Relaxed structures: Ga8TeSe5S2

In Ga8TeSe5S2, one Ga atom in 32 (site 1 of 8) was replaced by Ge or Pb. All runs used one cell of 64 atoms, in which the atoms and the lattice relaxed.

Ga8TeSe5S2 (Pm), relaxed in r2SCAN+D3(BJ):
{"group": "Pm", "cell": {"a": 6.485, "b": 3.755, "c": 16.208, "beta": 90.04}, "sites": [["Ga", "1a", 0.171, 0, 0.5797], ["Ga", "1a", 0.1715, 0, 0.4298], ["Ga", "1a", 0.4861, 0, 0.0684], ["Ga", "1a", 0.5, 0, 0.9187], ["Ga", "1b", 0.0048, 0.5, 0.0693], ["Ga", "1b", 0.67, 0.5, 0.429], ["Ga", "1b", 0.6707, 0.5, 0.5789], ["Ga", "1b", 0.9933, 0.5, 0.9192], ["S", "1a", 0.1635, 0, 0.1302], ["S", "1b", 0.664, 0.5, 0.8579], ["Se", "1a", 0.1621, 0, 0.8474], ["Se", "1a", 0.8366, 0, 0.6503], ["Se", "1a", 0.8382, 0, 0.3582], ["Se", "1b", 0.3357, 0.5, 0.3576], ["Se", "1b", 0.3381, 0.5, 0.6507], ["Te", "1b", 0.6614, 0.5, 0.1547]]}

Ga8TeSe5S2 (Pm), relaxed in rVV10:
{"group": "Pm", "cell": {"a": 6.633, "b": 3.841, "c": 16.131, "beta": 90.0}, "sites": [["Ga", "1a", 0.1673, 0, 0.5814], ["Ga", "1a", 0.1681, 0, 0.4279], ["Ga", "1a", 0.4899, 0, 0.0703], ["Ga", "1a", 0.5038, 0, 0.917], ["Ga", "1b", 0.0085, 0.5, 0.0713], ["Ga", "1b", 0.6657, 0.5, 0.427], ["Ga", "1b", 0.6666, 0.5, 0.5805], ["Ga", "1b", 0.9972, 0.5, 0.9177], ["S", "1a", 0.1678, 0, 0.1334], ["S", "1b", 0.6684, 0.5, 0.8552], ["Se", "1a", 0.1652, 0, 0.8438], ["Se", "1a", 0.8325, 0, 0.654], ["Se", "1a", 0.8351, 0, 0.3544], ["Se", "1b", 0.3316, 0.5, 0.3532], ["Se", "1b", 0.3344, 0.5, 0.6544], ["Te", "1b", 0.6645, 0.5, 0.1584]]}

Ge substituting for Ga (site 1 of 8) in Ga8TeSe5S2 (Pm), 1 in 32, relaxed in r2SCAN+D3(BJ):
64
Lattice="-6.5084 7.5246 0.001 -6.5084 -7.5246 0.001 -6.5099 0 16.1711" pbc="T T T"
Ga -9.791 -3.741 1.32
Ga -6.546 -1.873 1.299
Ga -9.723 0.003 1.303
Ga -3.282 -0.022 1.319
Ga -6.53 1.881 1.313
Ga -9.723 3.759 1.303
Ga -6.546 5.635 1.299
Ge -6.548 -5.643 1.368
S -8.776 -5.643 2.317
S -8.683 -1.884 2.297
S -8.676 1.881 2.295
S -8.683 5.647 2.297
Se -5.391 -3.729 2.482
Se -11.899 -0.033 2.483
Se -5.452 -0.013 2.48
Se -5.452 3.775 2.48
Se -4.331 1.881 5.648
Se -7.592 -3.763 5.659
Se -10.839 -1.88 5.652
Se -4.331 -1.882 5.651
Se -14.101 0.001 5.66
Se -7.594 0.001 5.658
Se -10.837 1.881 5.653
Se -7.594 3.762 5.658
Ga -8.676 -5.643 6.81
Ga -11.925 -3.764 6.801
Ga -8.674 -1.88 6.81
Ga -11.924 0.001 6.803
Ga -5.417 0.001 6.8
Ga -8.673 1.881 6.812
Ga -11.924 3.761 6.803
Ga -8.674 5.643 6.81
Ga -8.68 -5.643 9.241
Ga -11.92 -3.762 9.231
Ga -8.679 -1.881 9.24
Ga -11.919 0.001 9.233
Ga -5.412 0 9.23
Ga -8.679 1.881 9.242
Ga -11.919 3.761 9.233
Ga -8.679 5.643 9.24
Se -10.851 -5.643 10.399
Se -7.581 -3.762 10.381
Se -10.85 -1.882 10.399
Se -14.089 0 10.382
Se -7.581 0 10.382
Se -10.848 1.881 10.403
Se -7.581 3.762 10.382
Se -10.85 5.644 10.399
Te -15.198 -1.886 13.664
Te -8.689 -1.876 13.663
Te -15.192 1.881 13.663
Te -8.701 1.881 13.696
S -11.911 -3.732 14.037
S -18.42 -0.031 14.038
S -11.929 0.003 14.045
S -11.929 3.759 14.045
Ga -12.913 -5.643 14.98
Ga -12.957 -1.87 15.034
Ga -12.95 1.881 15.044
Ga -12.957 5.633 15.034
Ga -9.822 -3.763 15.05
Ga -16.331 0.001 15.051
Ga -9.846 -0.014 15.066
Ga -9.846 3.777 15.066

Ge substituting for Ga (site 1 of 8) in Ga8TeSe5S2 (Pm), 1 in 32, relaxed in rVV10:
64
Lattice="-6.6638 7.7041 0.0013 -6.6638 -7.7041 0.0013 -6.666 0 16.0825" pbc="T T T"
Ga -10.004 -3.825 1.342
Ga -6.696 -1.916 1.323
Ga -9.948 0.006 1.333
Ga -3.34 -0.027 1.341
Ga -6.677 1.926 1.338
Ga -9.948 3.846 1.333
Ga -6.696 5.768 1.323
Ge -6.692 -5.778 1.363
S -8.928 -5.778 2.34
S -8.882 -1.924 2.337
S -8.872 1.926 2.337
S -8.882 5.776 2.337
Se -5.529 -3.831 2.533
Se -12.193 -0.021 2.534
Se -5.568 -0.013 2.528
Se -5.568 3.865 2.528
Se -7.78 -3.853 5.57
Se -11.103 -1.922 5.559
Se -4.439 -1.93 5.558
Se -14.444 0.001 5.571
Se -7.781 0.001 5.567
Se -11.1 1.926 5.565
Se -4.435 1.926 5.554
Se -7.781 3.851 5.567
Ga -8.889 -5.778 6.746
Ga -12.215 -3.853 6.732
Ga -8.887 -1.924 6.743
Ga -12.215 0.002 6.74
Ga -5.551 0.001 6.73
Ga -8.885 1.926 6.746
Ga -12.215 3.85 6.74
Ga -8.887 5.776 6.743
Ga -8.894 -5.778 9.224
Ga -12.207 -3.853 9.21
Ga -8.894 -1.926 9.222
Ga -12.208 0 9.217
Ga -5.543 0.001 9.209
Ga -8.893 1.926 9.224
Ga -12.208 3.852 9.217
Ga -8.894 5.778 9.222
Se -11.117 -5.778 10.411
Se -7.764 -3.851 10.387
Se -11.117 -1.928 10.411
Se -14.428 -0.001 10.388
Se -7.763 0 10.385
Se -11.114 1.926 10.416
Se -7.763 3.852 10.385
Se -11.117 5.78 10.411
Te -15.564 -1.929 13.529
Te -8.9 -1.923 13.528
Te -15.557 1.926 13.529
Te -8.936 1.926 13.536
S -12.19 -3.827 13.914
S -18.854 -0.025 13.915
S -12.21 -0.001 13.922
S -12.21 3.853 13.922
Ga -13.251 -5.778 14.828
Ga -10.052 -3.855 14.942
Ga -13.27 -1.917 14.921
Ga -16.716 0.003 14.943
Ga -13.26 1.926 14.932
Ga -13.27 5.769 14.921
Ga -10.08 -0.015 14.951
Ga -10.08 3.868 14.951

Pb substituting for Ga (site 1 of 8) in Ga8TeSe5S2 (Pm), 1 in 32, relaxed in r2SCAN+D3(BJ):
64
Lattice="-6.5262 7.5442 -0.0032 -6.5262 -7.5442 -0.0032 -6.5175 0 16.2398" pbc="T T T"
Pb -6.566 -5.658 1.324
Ga -9.852 -3.795 1.326
Ga -6.52 -1.901 1.289
Ga -9.746 -0.038 1.302
Ga -3.326 0.023 1.329
Ga -6.574 1.886 1.284
Ga -9.746 3.81 1.302
Ga -6.52 5.673 1.289
S -8.674 -1.933 2.242
S -8.674 5.705 2.242
S -8.712 1.886 2.257
Se -5.518 0 2.45
Se -5.518 3.772 2.45
S -9.013 -5.658 2.465
Se -5.287 -3.573 2.606
Se -11.813 -0.199 2.602
Se -7.61 -3.774 5.702
Se -10.862 -1.897 5.71
Se -4.336 -1.875 5.714
Se -14.137 0.001 5.699
Se -7.611 -0.002 5.706
Se -10.865 1.886 5.697
Se -4.35 1.886 5.712
Se -7.611 3.774 5.706
Ga -11.955 -0.003 6.839
Ga -11.955 3.775 6.839
Ga -8.699 -5.658 6.852
Ga -11.961 -3.775 6.854
Ga -8.691 -1.888 6.857
Ga -5.435 0.003 6.858
Ga -8.695 1.886 6.85
Ga -8.691 5.66 6.857
Ga -8.699 -5.658 9.285
Ga -11.954 -3.771 9.283
Ga -8.7 -1.888 9.287
Ga -11.954 -0.002 9.27
Ga -5.428 -0.001 9.286
Ga -8.703 1.886 9.282
Ga -11.954 3.774 9.27
Ga -8.7 5.66 9.287
Se -10.877 -5.658 10.441
Se -7.6 -3.772 10.426
Se -10.878 -1.883 10.439
Se -14.126 0 10.423
Se -7.606 0.001 10.427
Se -10.883 1.886 10.429
Se -7.606 3.771 10.427
Se -10.878 5.655 10.439
Te -15.214 -1.9 13.749
Te -15.223 1.886 13.721
Te -8.781 1.886 13.652
Te -8.687 -1.872 13.752
S -11.883 -3.69 13.984
S -18.409 -0.082 13.981
S -11.946 0.003 14.111
S -11.946 3.769 14.111
Ga -12.92 -5.658 14.746
Ga -9.84 -3.772 15.11
Ga -12.955 -1.894 15.086
Ga -16.366 0 15.107
Ga -9.854 0.01 15.132
Ga -12.978 1.886 15.095
Ga -9.854 3.762 15.132
Ga -12.955 5.666 15.086

Pb substituting for Ga (site 1 of 8) in Ga8TeSe5S2 (Pm), 1 in 32, relaxed in rVV10:
64
Lattice="-6.6816 7.7243 -0.0029 -6.6816 -7.7243 -0.0029 -6.6735 0 16.1381" pbc="T T T"
Pb -6.702 -5.793 1.298
Ga -6.678 -1.938 1.317
Ga -9.968 -0.034 1.336
Ga -6.722 1.931 1.316
Ga -9.968 3.897 1.336
Ga -6.678 5.8 1.317
Ga -10.07 -3.878 1.356
Ga -3.388 0.016 1.359
S -8.876 -1.973 2.295
S -8.908 1.931 2.307
S -8.876 5.835 2.295
S -9.162 -5.793 2.478
Se -5.634 0 2.507
Se -5.634 3.862 2.507
Se -5.429 -3.685 2.642
Se -12.111 -0.177 2.639
Se -7.798 -3.865 5.602
Se -11.125 -1.941 5.609
Se -4.444 -1.921 5.612
Se -14.48 0.003 5.599
Se -7.799 -0.003 5.604
Se -11.13 1.931 5.596
Se -4.456 1.931 5.608
Se -7.799 3.865 5.604
Ga -8.912 -5.793 6.777
Ga -12.251 -3.866 6.777
Ga -8.904 -1.933 6.781
Ga -12.246 -0.002 6.767
Ga -5.569 0.004 6.78
Ga -8.908 1.931 6.771
Ga -12.246 3.864 6.767
Ga -8.904 5.795 6.781
Ga -12.243 -0.003 9.245
Ga -8.918 1.931 9.25
Ga -12.243 3.866 9.245
Ga -8.914 -5.793 9.259
Ga -12.242 -3.861 9.254
Ga -8.916 -1.934 9.26
Ga -5.56 -0.001 9.257
Ga -8.916 5.796 9.26
Se -11.144 -5.793 10.444
Se -7.784 -3.862 10.423
Se -11.145 -1.929 10.443
Se -14.466 0 10.42
Se -7.79 0.002 10.419
Se -11.149 1.931 10.431
Se -7.79 3.86 10.419
Se -11.145 5.791 10.443
Te -9.019 1.931 13.5
Te -15.58 -1.944 13.599
Te -8.899 -1.918 13.602
Te -15.582 1.931 13.576
S -12.156 -3.779 13.858
S -18.838 -0.084 13.855
S -12.226 0.001 13.977
S -12.226 3.861 13.977
Ga -13.243 -5.793 14.563
Ga -10.059 -3.864 14.994
Ga -13.271 -1.933 14.964
Ga -16.74 0.002 14.991
Ga -10.09 0 15.014
Ga -13.283 1.931 14.975
Ga -10.09 3.862 15.014
Ga -13.271 5.795 14.964
